Relaxed structures: Hf2TaNbC4

The Nb and Hf atoms of Hf2TaNbC4 were arranged in different patterns on the sites that they share. All patterns used one cell of 16 atoms with 6 of these sites, and the atoms and the lattice relaxed.

Hf2TaNbC4 (Cmmm), relaxed in PBE (VASP):
{"group": "Cmmm", "cell": {"a": 6.451, "b": 9.101, "c": 3.225}, "sites": [["C", "4g", 0.248, 0, 0], ["C", "4j", 0, 0.2489, 0.5], ["Hf", "4e", 0.25, 0.25, 0], ["Nb", "2c", 0, 0.5, 0.5], ["Ta", "2d", 0, 0, 0.5]]}

Hf2TaNbC4 (Imma), Imma order with 62% unlike pairs, relaxed in PBE (VASP):
{"group": "Imma", "cell": {"a": 6.44, "b": 9.117, "c": 6.448}, "sites": [["C", "4e", 0, 0.25, 0.0067], ["C", "4e", 0, 0.25, 0.494], ["C", "8g", 0.25, 0.0032, 0.25], ["Hf", "4a", 0, 0, 0], ["Hf", "4d", 0.25, 0.25, 0.75], ["Nb", "4b", 0, 0, 0.5], ["Ta", "4c", 0.25, 0.25, 0.25]]}

Hf2TaNbC4 (Imma), Imma order with 46% unlike pairs, relaxed in PBE (VASP):
{"group": "Imma", "cell": {"a": 6.444, "b": 6.445, "c": 9.114}, "sites": [["C", "8h", 0, 0.0047, 0.2468], ["C", "8i", 0.2437, 0.25, 0.0023], ["Hf", "4b", 0, 0, 0.5], ["Hf", "4d", 0.25, 0.25, 0.75], ["Nb", "4c", 0.25, 0.25, 0.25], ["Ta", "4a", 0, 0, 0]]}
